Relaxed structures from a DFT study of N on O's site in Ga2O3 (C2/m)

They can include metastable forms and reference structures, such as a clean host or a free molecule. Learned potentials proposed many of the starting structures, and made any amorphous part.

A periodic cell (Ga32NO47, charge +1), relaxed in r2SCAN:
80
Lattice="7.5168 1.5199 -5.6385 -6.1282 7.5993 -0.0024 4.7396 7.5993 5.6432" pbc="T T T"
O 3.44 6.09 -5.283
Ga 5.352 3.054 -4.581
Ga 5.313 6.093 -4.574
O 7.245 3.047 -4.294
O 1.11 7.598 -4.265
Ga 8.216 4.576 -3.98
Ga 2.092 6.076 -3.99
Ga 2.094 9.123 -3.977
O 4.973 1.518 -3.441
O 4.956 4.57 -3.432
O 4.971 7.622 -3.379
O 2.518 2.997 -2.252
O 2.538 6.059 -2.213
O 8.656 7.624 -2.186
O 2.529 9.115 -2.198
O 2.553 12.168 -2.212
Ga 5.415 4.569 -1.657
Ga -0.709 6.061 -1.654
Ga -0.717 9.114 -1.663
Ga 5.412 7.598 -1.597
Ga 5.414 10.65 -1.598
O 0.297 4.548 -1.377
O 6.421 6.078 -1.353
O 0.269 10.642 -1.384
O 6.443 12.163 -1.377
O 0.261 7.589 -1.334
Ga 2.19 4.549 -1.05
Ga 2.161 7.578 -1.069
Ga 2.159 10.654 -1.067
Ga 2.202 1.514 -1.03
Ga 8.342 6.077 -1.047
Ga 8.378 9.124 -1.004
N 6.348 9.121 -0.796
O 4.065 4.556 -0.366
O 4.016 7.584 -0.354
O 10.246 9.116 -0.354
O 4.019 10.647 -0.357
O 4.105 13.659 -0.361
O -2.049 6.095 -0.346
O -2.049 9.117 -0.344
O 2.036 3.03 0.346
O -4.093 7.598 0.344
O 2.012 6.079 0.366
O 8.244 7.55 0.375
O 1.962 9.118 0.353
O 8.246 10.686 0.371
O 2.025 12.158 0.363
O 6.02 9.117 0.695
Ga 3.899 6.074 1.038
Ga 3.793 9.114 0.972
Ga 3.915 12.151 1.037
Ga -2.222 7.598 1.056
Ga -2.222 10.636 1.061
Ga 3.965 15.184 1.058
O 5.842 12.147 1.337
O -0.303 4.568 1.375
O 5.82 6.084 1.355
O -0.323 10.65 1.375
O -0.34 7.597 1.481
Ga 6.901 7.532 1.615
Ga 6.909 10.696 1.618
Ga 0.687 6.083 1.669
Ga 0.65 9.126 1.677
Ga 0.685 12.156 1.656
O 3.547 4.568 2.206
O 3.657 7.637 2.181
O 3.672 10.589 2.179
O 3.587 13.658 2.212
O -2.544 9.102 2.257
O 1.146 9.108 3.446
O 1.197 12.166 3.422
O 1.135 15.228 3.387
Ga 4.056 7.592 3.978
Ga 4.053 10.625 3.981
Ga -2.082 12.151 3.973
O 5.061 9.109 4.212
O -1.082 13.67 4.254
Ga 0.842 10.654 4.591
Ga 0.816 13.677 4.587
O 2.723 10.653 5.276

A periodic cell (Ga32NO47, atomic moments summing to 0.7 μB), relaxed in r2SCAN:
80
Lattice="7.5168 1.5199 -5.6385 -6.1282 7.5993 -0.0024 4.7396 7.5993 5.6432" pbc="T T T"
O 3.419 6.076 -5.297
Ga 5.312 3.043 -4.592
Ga 5.308 6.076 -4.6
O 7.221 3.043 -4.277
O 1.089 7.594 -4.26
Ga 8.217 4.564 -3.975
Ga 2.088 6.071 -3.988
Ga 2.084 9.119 -3.98
O 4.958 1.514 -3.438
O 4.947 4.559 -3.436
O 4.92 7.583 -3.442
O 2.552 3.023 -2.218
O 2.545 6.066 -2.209
O 8.742 7.582 -2.203
O 2.544 9.109 -2.205
O 2.558 12.156 -2.204
Ga 5.421 4.546 -1.664
Ga -0.705 6.066 -1.664
Ga 5.412 7.575 -1.667
Ga -0.708 9.107 -1.666
Ga 5.408 10.653 -1.67
O 0.289 4.547 -1.376
O 6.423 6.058 -1.378
N 6.444 9.115 -1.361
O 0.289 10.627 -1.378
O 6.422 12.17 -1.391
O 0.279 7.588 -1.333
Ga 2.193 4.547 -1.053
Ga 2.194 7.585 -1.051
Ga 2.2 1.515 -1.045
Ga 8.332 6.077 -1.038
Ga 8.368 9.12 -1.046
Ga 2.195 10.634 -1.049
O 4.081 4.55 -0.361
O -2.038 6.083 -0.354
O 4.071 7.574 -0.361
O -2.04 9.109 -0.356
O 4.071 10.642 -0.358
O 10.232 9.117 -0.347
O 4.097 13.666 -0.349
O 2.025 3.036 0.344
O -4.106 7.595 0.342
O 2.021 6.071 0.353
O 8.179 7.578 0.365
O 2.023 9.107 0.35
O 8.18 10.654 0.361
O 2.026 12.152 0.353
Ga 3.914 6.075 1.039
Ga -2.225 7.593 1.047
Ga 3.914 9.11 1.025
Ga -2.213 10.634 1.036
Ga 3.919 12.151 1.039
Ga 3.923 15.187 1.047
O 5.858 9.11 1.243
O -0.301 4.564 1.38
O 5.824 6.073 1.37
O -0.304 10.632 1.372
O 5.83 12.15 1.365
O -0.325 7.597 1.48
Ga 6.832 10.634 1.65
Ga 0.707 6.075 1.675
Ga 6.831 7.587 1.652
Ga 0.706 9.121 1.669
Ga 0.694 12.154 1.661
O 3.556 4.556 2.195
O 3.577 7.601 2.196
O -2.601 9.125 2.194
O 3.583 10.624 2.193
O 3.569 13.668 2.208
O 1.225 9.135 3.43
O 1.183 12.157 3.431
O 1.161 15.199 3.426
Ga 4.037 7.593 3.972
Ga 4.03 10.629 3.972
Ga -2.103 12.16 3.968
O 5.039 9.113 4.234
O -1.096 13.673 4.262
Ga 0.814 10.636 4.592
Ga 0.812 13.673 4.589
O 2.71 10.645 5.288

A periodic cell (Ga64NO95, charge -1), relaxed in r2SCAN:
160
Lattice="0 -12.1589 0 10.8679 0 5.6456 -2.7772 -6.0795 11.2817" pbc="T T T"
O -0.292 -10.635 1.376
O -0.288 -7.591 1.378
O -0.288 -4.561 1.378
O -0.292 -1.517 1.376
Ga 0.706 -12.155 1.666
Ga 0.705 -9.114 1.663
Ga 0.711 -6.075 1.666
Ga 0.705 -3.037 1.664
O 3.53 -10.614 2.206
O 3.557 -7.592 2.204
O 3.557 -4.564 2.205
O 3.529 -1.542 2.206
O 1.168 -12.158 3.438
O 1.165 -9.109 3.438
O 1.177 -6.08 3.44
O 1.165 -3.049 3.438
Ga 4.095 -10.677 3.994
Ga 4.039 -7.601 3.979
Ga 4.039 -4.556 3.979
Ga 4.094 -1.478 3.993
N 5.083 -12.158 4.298
O 5.049 -9.097 4.259
O 5.037 -6.078 4.268
O 5.047 -3.059 4.26
Ga 0.831 -13.682 4.595
Ga 6.913 -12.159 4.571
Ga 0.831 -10.635 4.595
Ga 6.951 -9.12 4.602
Ga 0.817 -7.597 4.6
Ga 6.947 -6.078 4.602
Ga 0.817 -4.563 4.6
Ga 6.95 -3.037 4.602
O 2.691 -13.701 5.295
O 8.815 -12.159 5.3
O 2.691 -10.614 5.295
O 8.85 -9.101 5.304
O 2.702 -7.593 5.29
O 8.841 -6.079 5.295
O 2.702 -4.565 5.29
O 8.849 -3.057 5.304
O 0.65 -12.157 5.993
O 6.808 -10.588 6.028
O 0.64 -9.107 5.997
O 6.783 -7.588 6.005
O 0.644 -6.079 6
O 6.782 -4.569 6.006
O 0.639 -3.051 5.997
O 6.808 -1.571 6.029
Ga 2.549 -12.158 6.668
Ga 8.665 -10.634 6.696
Ga 2.534 -9.125 6.686
Ga 8.669 -7.598 6.693
Ga 2.536 -6.08 6.69
Ga 8.669 -4.561 6.693
Ga 2.532 -3.033 6.685
Ga 8.665 -1.524 6.696
O -1.68 -13.671 7.018
O -1.68 -10.638 7.018
O 4.442 -9.117 7.025
O -1.689 -7.595 7.017
O 4.445 -6.078 7.021
O -1.688 -4.556 7.017
O 4.441 -3.04 7.025
O 4.43 -12.158 7.111
Ga -0.689 -15.196 7.304
Ga 5.447 -13.677 7.294
Ga -0.675 -12.154 7.303
Ga 5.448 -10.639 7.294
Ga -0.689 -9.113 7.304
Ga 5.443 -7.599 7.306
Ga -0.692 -6.075 7.305
Ga 5.443 -4.556 7.307
O 2.163 -13.677 7.85
O 2.164 -10.641 7.85
O 2.175 -7.601 7.849
O 2.174 -4.559 7.849
O 8.315 -12.159 7.859
O 8.323 -9.109 7.862
O 8.309 -6.08 7.854
O 8.323 -3.05 7.862
O -0.216 -15.201 9.077
O 5.921 -13.683 9.081
O -0.211 -12.159 9.079
O 5.921 -10.635 9.081
O -0.216 -9.117 9.077
O 5.919 -7.598 9.082
O -0.215 -6.079 9.076
O 5.919 -4.561 9.082
Ga 2.653 -13.68 9.616
Ga 8.791 -12.162 9.628
Ga 2.653 -10.644 9.616
Ga 8.787 -9.121 9.632
Ga 2.646 -7.603 9.626
Ga 8.775 -6.083 9.627
Ga 2.646 -4.562 9.626
Ga 8.788 -3.045 9.631
O 3.649 -15.201 9.91
O 9.783 -13.684 9.921
O 3.646 -12.162 9.931
O 9.783 -10.639 9.921
O 3.648 -9.122 9.91
O 9.776 -7.596 9.921
O 3.649 -6.082 9.892
O 9.776 -4.569 9.921
Ga -0.573 -16.721 10.241
Ga 5.558 -15.198 10.239
Ga -0.57 -13.68 10.237
Ga 5.56 -12.159 10.23
Ga -0.57 -10.638 10.237
Ga 5.558 -9.12 10.239
Ga -0.574 -7.597 10.24
Ga 5.551 -6.08 10.243
O 1.311 -16.718 10.93
O 7.448 -15.197 10.934
O 1.318 -13.679 10.929
O 7.45 -12.159 10.932
O 1.318 -10.638 10.928
O 7.448 -9.12 10.934
O 1.311 -7.599 10.929
O 7.441 -6.08 10.933
O -0.749 -15.192 11.628
O 5.391 -13.677 11.641
O -0.739 -12.158 11.633
O 5.391 -10.639 11.642
O -0.749 -9.125 11.628
O 5.386 -7.601 11.641
O -0.744 -6.079 11.634
O 5.387 -4.556 11.641
Ga 1.143 -15.201 12.337
Ga 7.278 -13.675 12.331
Ga 1.149 -12.158 12.329
Ga 7.279 -10.64 12.332
Ga 1.142 -9.115 12.336
Ga 7.269 -7.6 12.335
Ga 7.269 -4.557 12.334
Ga 1.142 -6.078 12.376
O 3.072 -6.075 12.625
O 3.058 -15.197 12.662
O 3.058 -12.155 12.666
O 3.056 -9.113 12.662
Ga 4.059 -16.715 12.975
Ga 4.055 -13.676 12.953
Ga 4.055 -10.632 12.954
Ga 4.057 -7.593 12.974
O 6.93 -15.191 13.488
O 6.92 -12.158 13.491
O 6.93 -9.125 13.488
O 6.92 -6.078 13.487
O 4.629 -16.681 14.715
O 4.543 -13.669 14.723
O 4.542 -10.645 14.724
O 4.628 -7.635 14.714
Ga 7.386 -15.202 15.265
Ga 7.391 -12.162 15.266
Ga 7.386 -9.121 15.266
Ga 7.363 -6.082 15.269
O 8.39 -13.681 15.548
O 8.39 -10.642 15.548
O 8.381 -16.727 15.55
O 8.38 -7.596 15.55

A periodic cell (Ga64NO95, charge +1), relaxed in r2SCAN:
160
Lattice="0 -12.1589 0 10.8679 0 5.6456 -2.7772 -6.0795 11.2817" pbc="T T T"
O -0.267 -10.632 1.377
O -0.288 -7.592 1.371
O -0.287 -4.562 1.37
O -0.267 -1.522 1.376
Ga 0.721 -12.156 1.669
Ga 0.716 -9.103 1.664
Ga 0.713 -6.076 1.665
Ga 0.717 -3.051 1.663
O 3.568 -7.598 2.21
O 3.569 -4.557 2.21
O 3.608 -10.658 2.268
O 3.606 -1.497 2.267
O 1.158 -12.158 3.449
O 1.171 -9.109 3.441
O 1.182 -6.079 3.44
O 1.171 -3.049 3.439
Ga 4.038 -7.593 3.986
Ga 4.038 -4.564 3.986
Ga 4.034 -1.53 4.049
Ga 4.034 -10.624 4.051
O 5.044 -9.104 4.28
O 5.043 -6.078 4.269
O 5.04 -3.051 4.287
Ga 0.775 -13.694 4.579
Ga 6.996 -12.156 4.636
Ga 0.777 -10.623 4.579
Ga 6.967 -9.101 4.591
Ga 0.812 -7.592 4.599
Ga 6.954 -6.078 4.593
Ga 0.812 -4.566 4.599
Ga 6.964 -3.052 4.592
N 4.962 -12.157 4.844
O 2.639 -13.693 5.294
O 8.864 -12.159 5.289
O 2.64 -10.622 5.294
O 8.857 -9.106 5.281
O 2.7 -7.6 5.295
O 8.84 -6.079 5.286
O 2.699 -4.558 5.295
O 8.857 -3.052 5.28
O 0.578 -12.158 5.99
O 6.857 -10.591 6.009
O 0.633 -9.116 6.008
O 6.783 -7.594 5.994
O 0.645 -6.079 6.003
O 6.783 -4.563 5.994
O 0.631 -3.043 6.008
O 6.856 -1.569 6.01
O 4.632 -12.158 6.349
Ga 2.413 -12.16 6.619
Ga 8.713 -10.626 6.697
Ga 2.523 -9.112 6.686
Ga 8.673 -7.593 6.687
Ga 2.526 -6.079 6.695
Ga 8.673 -4.565 6.687
Ga 2.519 -3.048 6.686
Ga 8.713 -1.532 6.695
O -1.708 -13.687 7.018
O -1.708 -10.625 7.018
O 4.449 -9.118 6.987
O -1.699 -7.592 7.02
O 4.435 -6.079 7.018
O -1.701 -4.561 7.02
O 4.445 -3.041 6.994
Ga 5.513 -13.744 7.249
Ga 5.515 -10.574 7.25
Ga -0.706 -15.203 7.311
Ga -0.742 -12.156 7.318
Ga -0.704 -9.108 7.309
Ga 5.443 -7.587 7.295
Ga -0.695 -6.075 7.308
Ga 5.443 -4.571 7.294
O 2.28 -13.64 7.824
O 8.32 -12.159 7.838
O 2.288 -10.681 7.824
O 8.311 -9.111 7.849
O 8.303 -6.079 7.848
O 8.312 -3.047 7.848
O 2.178 -7.606 7.854
O 2.175 -4.555 7.854
O 5.858 -13.646 9.026
O 5.857 -10.673 9.027
O -0.189 -15.196 9.076
O -0.188 -12.159 9.067
O -0.188 -9.123 9.075
O 5.905 -7.603 9.072
O -0.198 -6.08 9.08
O 5.905 -4.555 9.071
Ga 2.652 -13.68 9.627
Ga 8.767 -12.161 9.617
Ga 2.655 -10.645 9.628
Ga 8.771 -9.106 9.624
Ga 2.646 -7.601 9.629
Ga 8.773 -6.082 9.623
Ga 2.646 -4.564 9.628
Ga 8.769 -3.056 9.623
O 3.642 -15.202 9.902
O 9.751 -13.687 9.909
O 3.663 -12.163 9.86
O 9.752 -10.634 9.909
O 3.643 -9.121 9.902
O 9.773 -7.596 9.92
O 3.639 -6.082 9.936
O 9.773 -4.566 9.92
Ga -0.555 -16.717 10.24
Ga 5.541 -15.201 10.23
Ga -0.555 -13.677 10.238
Ga 5.548 -12.159 10.245
Ga -0.556 -10.642 10.238
Ga 5.542 -9.117 10.229
Ga -0.555 -7.603 10.239
Ga 5.552 -6.078 10.237
O 7.418 -15.194 10.915
O 1.326 -13.678 10.931
O 7.425 -12.158 10.918
O 1.327 -10.639 10.93
O 7.419 -9.123 10.915
O 7.433 -6.079 10.928
O 1.327 -16.721 10.955
O 1.327 -7.596 10.955
O -0.718 -15.202 11.647
O 5.377 -13.679 11.617
O -0.731 -12.158 11.634
O 5.377 -10.636 11.617
O -0.718 -9.115 11.646
O 5.378 -7.595 11.634
O -0.722 -6.079 11.649
O 5.377 -4.561 11.635
Ga 7.258 -13.682 12.33
Ga 1.149 -12.158 12.33
Ga 7.258 -10.632 12.33
Ga 7.263 -7.593 12.331
Ga 1.149 -6.078 12.345
Ga 7.259 -4.562 12.331
Ga 1.156 -15.204 12.351
Ga 1.157 -9.112 12.351
O 3.061 -12.154 12.64
O 3.062 -15.194 12.661
O 3.062 -9.114 12.662
O 3.04 -6.075 12.753
Ga 4.053 -13.672 12.943
Ga 4.053 -10.635 12.943
Ga 4.059 -7.595 12.949
Ga 4.058 -16.712 12.95
O 6.899 -15.201 13.489
O 6.908 -12.157 13.485
O 6.898 -9.113 13.489
O 6.9 -6.078 13.495
O 4.484 -16.73 14.737
O 4.539 -13.672 14.711
O 4.536 -10.639 14.712
O 4.48 -7.581 14.737
Ga 7.411 -15.195 15.256
Ga 7.397 -12.162 15.261
Ga 7.41 -9.127 15.256
Ga 7.417 -6.082 15.255
O 8.407 -16.717 15.548
O 8.408 -13.676 15.543
O 8.408 -10.646 15.542
O 8.408 -7.606 15.547

A periodic cell (Ga64NO95, atomic moments summing to 0.7 μB), relaxed in r2SCAN:
160
Lattice="0 -12.1589 0 10.8679 0 5.6456 -2.7772 -6.0795 11.2817" pbc="T T T"
O -0.291 -10.635 1.377
O -0.292 -7.595 1.376
O -0.292 -4.558 1.376
O -0.29 -1.518 1.377
Ga 0.706 -12.155 1.666
Ga 0.708 -9.114 1.663
Ga 0.708 -6.076 1.664
Ga 0.708 -3.038 1.663
O 3.539 -10.627 2.204
O 3.561 -7.595 2.205
O 3.562 -4.561 2.205
O 3.541 -1.529 2.204
O 1.168 -12.157 3.441
O 1.173 -9.115 3.438
O 1.178 -6.08 3.439
O 1.173 -3.042 3.438
Ga 4.025 -10.618 3.979
Ga 4.036 -7.592 3.979
Ga 4.038 -4.566 3.98
Ga 4.026 -1.539 3.98
N 5.059 -12.157 4.284
O 5.04 -9.102 4.26
O 5.039 -6.079 4.27
O 5.039 -3.055 4.264
Ga 0.814 -13.68 4.597
Ga 6.983 -12.158 4.597
Ga 0.812 -10.635 4.597
Ga 6.952 -9.114 4.6
Ga 0.816 -7.598 4.598
Ga 6.949 -6.079 4.598
Ga 0.818 -4.56 4.598
Ga 6.951 -3.044 4.601
O 2.69 -13.691 5.291
O 8.846 -12.161 5.3
O 2.689 -10.624 5.29
O 8.843 -9.112 5.298
O 2.703 -7.597 5.291
O 8.836 -6.08 5.294
O 2.704 -4.562 5.291
O 8.842 -3.049 5.297
O 0.641 -12.157 5.996
O 6.799 -10.619 6.005
O 0.64 -9.114 5.999
O 6.779 -7.595 5.999
O 0.645 -6.079 5.997
O 6.779 -4.563 6
O 0.641 -3.042 5.999
O 6.8 -1.543 6.005
Ga 2.528 -12.156 6.67
Ga 8.671 -10.633 6.696
Ga 2.53 -9.118 6.686
Ga 8.665 -7.598 6.692
Ga 2.532 -6.079 6.688
Ga 8.666 -4.562 6.693
Ga 2.532 -3.04 6.685
Ga 8.672 -1.53 6.697
O 4.471 -12.158 6.91
O -1.688 -13.675 7.016
O -1.688 -10.636 7.016
O 4.441 -9.119 7.016
O -1.689 -7.595 7.017
O 4.44 -6.079 7.024
O -1.689 -4.557 7.017
O 4.443 -3.039 7.018
Ga -0.692 -15.196 7.305
Ga 5.454 -13.685 7.291
Ga -0.69 -12.155 7.305
Ga 5.453 -10.632 7.292
Ga -0.692 -9.114 7.305
Ga 5.442 -7.598 7.303
Ga -0.69 -6.075 7.304
Ga 5.443 -4.559 7.303
O 2.191 -13.671 7.844
O 2.19 -10.646 7.846
O 2.177 -7.599 7.85
O 2.177 -4.559 7.848
O 8.311 -12.16 7.85
O 8.308 -9.115 7.856
O 8.303 -6.08 7.852
O 8.308 -3.047 7.857
O -0.207 -15.199 9.076
O 5.904 -13.673 9.071
O -0.207 -12.159 9.076
O 5.904 -10.648 9.071
O -0.207 -9.119 9.076
O 5.91 -7.601 9.079
O -0.21 -6.08 9.077
O 5.91 -4.559 9.079
Ga 2.648 -13.683 9.621
Ga 8.781 -12.163 9.624
Ga 2.648 -10.643 9.622
Ga 8.777 -9.119 9.627
Ga 2.648 -7.603 9.623
Ga 8.776 -6.083 9.625
Ga 2.648 -4.562 9.622
Ga 8.778 -3.047 9.628
O 3.646 -15.201 9.908
O 9.774 -13.684 9.916
O 3.654 -12.163 9.889
O 9.773 -10.64 9.915
O 3.646 -9.123 9.909
O 9.775 -7.6 9.916
O 3.641 -6.082 9.937
O 9.776 -4.566 9.917
Ga -0.57 -16.718 10.236
Ga 5.555 -15.198 10.238
Ga -0.571 -13.678 10.234
Ga 5.559 -12.16 10.244
Ga -0.571 -10.64 10.235
Ga 5.554 -9.122 10.237
Ga -0.57 -7.6 10.237
Ga 5.558 -6.08 10.238
O 1.319 -16.724 10.935
O 7.439 -15.2 10.931
O 1.317 -13.678 10.93
O 7.444 -12.16 10.931
O 1.318 -10.639 10.931
O 7.438 -9.12 10.931
O 1.319 -7.593 10.936
O 7.441 -6.08 10.933
O -0.741 -15.195 11.629
O 5.382 -13.681 11.636
O -0.739 -12.158 11.632
O 5.383 -10.637 11.636
O -0.74 -9.122 11.63
O 5.38 -7.595 11.637
O -0.743 -6.079 11.633
O 5.379 -4.564 11.638
Ga 1.142 -15.196 12.33
Ga 7.271 -13.678 12.331
Ga 1.145 -12.158 12.329
Ga 7.271 -10.639 12.331
Ga 1.144 -9.119 12.33
Ga 7.27 -7.599 12.332
Ga 1.133 -6.078 12.341
Ga 7.269 -4.56 12.332
O 3.053 -15.198 12.66
O 3.056 -12.155 12.653
O 3.055 -9.111 12.661
O 3.041 -6.075 12.75
Ga 4.064 -16.707 12.964
Ga 4.051 -13.676 12.951
Ga 4.052 -10.633 12.95
Ga 4.065 -7.601 12.964
O 6.917 -15.197 13.488
O 6.914 -12.159 13.49
O 6.916 -9.121 13.488
O 6.915 -6.08 13.49
O 4.577 -16.701 14.723
O 4.534 -13.674 14.72
O 4.534 -10.642 14.72
O 4.577 -7.614 14.723
Ga 7.388 -15.202 15.263
Ga 7.388 -12.163 15.264
Ga 7.387 -9.124 15.262
Ga 7.394 -6.084 15.262
O 8.389 -13.681 15.549
O 8.389 -10.643 15.549
O 8.389 -16.721 15.55
O 8.389 -7.604 15.55

A periodic cell (Ga32NO47, charge +1), relaxed in HSE06:
80
Lattice="7.5168 1.5199 -5.6385 -6.1282 7.5993 -0.0024 4.7396 7.5993 5.6432" pbc="T T T"
O 3.442 6.091 -5.276
Ga 5.358 3.052 -4.583
Ga 5.317 6.093 -4.575
O 7.25 3.045 -4.291
O 1.114 7.599 -4.27
Ga 8.213 4.573 -3.983
Ga 2.091 6.078 -3.991
Ga 2.092 9.121 -3.977
O 4.988 1.517 -3.441
O 4.975 4.57 -3.433
O 4.997 7.623 -3.375
O 2.496 2.997 -2.257
O 2.523 6.063 -2.212
O 8.635 7.622 -2.185
O 2.513 9.116 -2.197
O 2.536 12.164 -2.212
Ga 5.418 4.568 -1.656
Ga -0.707 6.063 -1.654
Ga -0.715 9.118 -1.662
Ga 5.416 7.591 -1.59
Ga 5.419 10.654 -1.589
O 0.293 4.552 -1.375
O 6.417 6.075 -1.35
O 0.265 10.642 -1.379
O 6.436 12.166 -1.371
O 0.254 7.592 -1.34
Ga 2.188 4.551 -1.053
Ga 2.153 7.58 -1.069
Ga 2.156 10.652 -1.066
Ga 2.198 1.515 -1.033
Ga 8.34 6.072 -1.047
Ga 8.379 9.123 -1.004
N 6.348 9.119 -0.787
O 4.063 4.554 -0.372
O -2.051 6.094 -0.354
O 4.012 7.583 -0.36
O -2.052 9.117 -0.351
O 10.248 9.117 -0.365
O 4.018 10.648 -0.36
O 4.105 13.66 -0.368
O 2.039 3.032 0.352
O 2.012 6.08 0.372
O 8.245 7.548 0.379
O -4.09 7.6 0.351
O 1.959 9.117 0.361
O 8.251 10.685 0.376
O 2.026 12.155 0.371
O 6.021 9.116 0.704
Ga 3.902 6.072 1.036
Ga 3.787 9.114 0.972
Ga 3.92 12.156 1.037
Ga -2.217 7.598 1.057
Ga -2.217 10.634 1.064
Ga 3.967 15.185 1.056
O 5.849 12.151 1.337
O -0.298 4.565 1.372
O 5.826 6.081 1.352
O -0.319 10.648 1.377
O -0.334 7.594 1.472
Ga 6.898 7.527 1.609
Ga 6.906 10.699 1.61
Ga 0.684 6.08 1.67
Ga 0.643 9.123 1.678
Ga 0.681 12.153 1.656
O 3.564 4.567 2.205
O 3.674 7.636 2.178
O 3.688 10.59 2.176
O 3.602 13.661 2.21
O -2.518 9.099 2.262
O 1.125 9.108 3.446
O 1.176 12.167 3.424
O 1.113 15.229 3.383
Ga 4.063 7.596 3.974
Ga 4.057 10.631 3.978
Ga -2.078 12.155 3.973
O 5.055 9.114 4.218
O -1.087 13.674 4.255
Ga 0.837 10.654 4.592
Ga 0.811 13.679 4.589
O 2.723 10.652 5.267

A periodic cell (Ga32NO47, net moment 1 μB), relaxed in HSE06:
80
Lattice="7.5168 1.5199 -5.6385 -6.1282 7.5993 -0.0024 4.7396 7.5993 5.6432" pbc="T T T"
O 3.423 6.077 -5.289
Ga 5.321 3.039 -4.591
Ga 5.315 6.074 -4.6
O 7.23 3.038 -4.275
O 1.099 7.592 -4.262
Ga 8.214 4.559 -3.978
Ga 2.087 6.071 -3.986
Ga 2.082 9.115 -3.98
O 4.974 1.511 -3.437
O 4.966 4.555 -3.438
O 4.939 7.584 -3.445
O 2.534 3.026 -2.215
O 2.53 6.07 -2.207
O 8.72 7.579 -2.201
O 2.53 9.112 -2.203
O 2.543 12.151 -2.207
Ga 5.425 4.545 -1.665
Ga -0.703 6.069 -1.661
Ga 5.408 7.568 -1.668
Ga -0.706 9.108 -1.664
Ga 5.408 10.662 -1.671
O 0.282 4.55 -1.376
O 6.413 6.057 -1.379
N 6.435 9.115 -1.363
O 0.281 10.626 -1.377
O 6.414 12.173 -1.389
O 0.272 7.59 -1.339
Ga 2.188 4.551 -1.052
Ga 2.186 7.589 -1.05
Ga 2.191 1.513 -1.049
Ga 8.323 6.07 -1.042
Ga 8.363 9.116 -1.046
Ga 2.187 10.636 -1.047
O 4.079 4.548 -0.37
O -2.045 6.082 -0.362
O 4.066 7.578 -0.365
O -2.046 9.11 -0.363
O 10.227 9.114 -0.357
O 4.068 10.644 -0.366
O 4.091 13.667 -0.358
O 2.029 3.035 0.348
O 2.024 6.075 0.362
O -4.1 7.596 0.351
O 8.186 7.571 0.371
O 2.028 9.11 0.362
O 8.186 10.653 0.369
O 2.031 12.152 0.365
Ga 3.921 6.073 1.037
Ga -2.215 7.593 1.045
Ga 3.921 9.115 1.031
Ga -2.205 10.637 1.037
Ga 3.928 12.152 1.041
Ga 3.933 15.186 1.05
O 5.863 9.111 1.258
O -0.293 4.559 1.378
O 5.832 6.073 1.369
O -0.295 10.631 1.373
O 5.841 12.15 1.366
O -0.312 7.596 1.465
Ga 6.831 10.634 1.65
Ga 0.702 6.071 1.674
Ga 6.829 7.587 1.65
Ga 0.702 9.12 1.671
Ga 0.69 12.153 1.661
O 3.573 4.557 2.194
O 3.592 7.599 2.192
O -2.579 9.124 2.19
O 3.596 10.628 2.194
O 3.587 13.668 2.208
O 1.203 9.133 3.434
O 1.164 12.16 3.433
O 1.145 15.197 3.425
Ga 4.039 7.597 3.97
Ga 4.031 10.633 3.974
Ga -2.099 12.164 3.968
O 5.027 9.116 4.24
O -1.106 13.678 4.26
Ga 0.806 10.639 4.593
Ga 0.803 13.675 4.589
O 2.704 10.643 5.282

A periodic cell (Ga32NO47, charge -1), relaxed in HSE06:
80
Lattice="7.5168 1.5199 -5.6385 -6.1282 7.5993 -0.0024 4.7396 7.5993 5.6432" pbc="T T T"
O 3.419 6.087 -5.287
Ga 5.312 3.042 -4.594
Ga 5.313 6.086 -4.589
O 7.224 3.041 -4.26
O 1.099 7.6 -4.276
Ga 8.212 4.564 -3.976
Ga 2.083 6.076 -3.986
Ga 2.085 9.12 -3.981
O 4.975 1.518 -3.431
O 4.975 4.562 -3.433
O 4.937 7.581 -3.441
O 2.538 3.035 -2.208
O 2.527 6.068 -2.209
O 8.764 7.565 -2.21
O 2.533 9.115 -2.206
O 2.539 12.156 -2.206
Ga 5.433 4.561 -1.66
Ga -0.701 6.073 -1.658
Ga 5.481 7.639 -1.651
Ga -0.699 9.115 -1.657
Ga 5.483 10.605 -1.654
O 0.281 4.549 -1.376
O 6.423 6.063 -1.378
O 0.292 7.593 -1.39
O 0.288 10.634 -1.372
O 6.425 12.184 -1.391
N 6.462 9.121 -1.349
Ga 2.189 1.514 -1.056
Ga 8.288 9.122 -1.073
Ga 2.19 4.552 -1.048
Ga 8.324 6.081 -1.042
Ga 2.202 7.592 -1.045
Ga 2.205 10.639 -1.046
O 4.084 4.548 -0.369
O -2.043 6.085 -0.365
O 4.07 7.574 -0.362
O -2.047 9.118 -0.368
O 10.195 9.119 -0.358
O 4.074 10.656 -0.364
O 4.096 13.667 -0.358
O 2.025 3.04 0.351
O 2.022 6.066 0.358
O -4.095 7.602 0.357
O 8.192 7.55 0.393
O 2.034 9.117 0.358
O 8.192 10.687 0.39
O 2.03 12.158 0.365
Ga 3.919 6.082 1.031
Ga 3.935 9.119 1.018
Ga -2.204 10.633 1.043
Ga 3.93 12.149 1.032
Ga 3.925 15.193 1.048
Ga -2.204 7.599 1.083
O -0.274 7.602 1.341
O -0.291 4.566 1.378
O 5.829 6.076 1.374
O -0.289 10.635 1.375
O 5.841 12.154 1.37
O 5.822 9.115 1.451
Ga 6.824 7.595 1.648
Ga 6.828 10.633 1.648
Ga 0.7 6.082 1.684
Ga 0.707 9.121 1.68
Ga 0.692 12.159 1.663
O 3.582 4.561 2.188
O 3.57 7.601 2.192
O -2.58 9.139 2.192
O 3.582 10.637 2.196
O 3.6 13.665 2.207
O 1.249 9.16 3.426
O 1.163 12.172 3.435
O 1.155 15.195 3.431
Ga 4.009 7.598 3.97
Ga 4.028 10.631 3.97
Ga -2.098 12.159 3.964
O 5.009 9.111 4.283
O -1.113 13.686 4.256
Ga 0.808 10.642 4.594
Ga 0.803 13.685 4.594
O 2.708 10.658 5.287
